Computed properties of ZrTi2Pd5 (I4/mmm)

This crystal was built from Ti3Pd5 (P4/mmm) by replacing 33.3% of the Ti by Zr in an ordered pattern, then rearranging the Zr and Ti atoms into a pattern of space group I4/mmm.

Structure relaxed by r2SCAN in our DFT code. Also run on that structure: the hybrid HSE06 (our DFT code). Relaxed separately: PBEsol (our DFT code).

Computing times, on virtual CPUs of a shared AMD EPYC server
Method | k-points | One run
r2SCAN (our DFT code) | 7×7×7 | 2 min on 2 CPUs
r2SCAN (VASP) | 7×7×7 | not given
PBEsol (our DFT code) | 7×7×7 | 90 s on 1 CPU
r2SCAN+D3(BJ) (our DFT code) | 7×7×7 | 80 s on 2 CPUs
HSE06 (our DFT code) | 7×7×7 | 2.6 min on 16 CPUs
One run is the wall time to compute the 16-atom cell from scratch, at fixed geometry with those k-points, plus any analysis of its bands, orbitals and charges, which differs between methods.

HSE06 tends to make a metal's bands too wide and its moments too large, so a GGA is often nearer to measurement. The density of states is a broadened average over interpolated bands, and can be 20% or more from the value at the Fermi level itself. The k-mesh alone can make changes of about 3% in the density of states, so its trend here is hardly resolved.

The crystal is tetragonal (I4/mmm). Its primitive cell in extended XYZ format, in Å:
16
Lattice="-3.345 3.343 0 -3.343 -3.345 0 3.344 0.001 11.5338" pbc="T T T"
Ti -3.344 -0.001 11.52
Ti 0 0 11.52
Ti -1.673 1.671 4.13
Ti -1.673 1.671 7.376
Zr -1.671 -1.673 4.134
Zr -1.671 -1.673 7.372
Pd 0 0 5.753
Pd -3.344 -0.001 5.753
Pd 0 0 2.879
Pd -3.344 -0.001 2.879
Pd 0 0 8.627
Pd -3.344 -0.001 8.627
Pd -1.671 -1.673 1.298
Pd -1.673 1.671 1.385
Pd -1.671 -1.673 10.208
Pd -1.673 1.671 10.122

Formation energy (eV/atom): r2SCAN gives −0.660, PBEsol gives −0.647
Volume per atom (Å³): r2SCAN gives 16.12, PBEsol gives 15.77
Density of states within 0.4 eV of E_F (states/eV per atom): r2SCAN gives 0.65, HSE06 gives 0.46, PBEsol gives 0.72

It has no band gap in r2SCAN. It has none in HSE06 either. The force field EAM has no result, as it relaxes the crystal to another structure.

At 0 K, PBEsol finds it unstable, with imaginary vibration at the zone centre (down to 41i cm⁻¹). In r2SCAN another ordering, of space group P4/mmm, lies 19 meV/atom lower.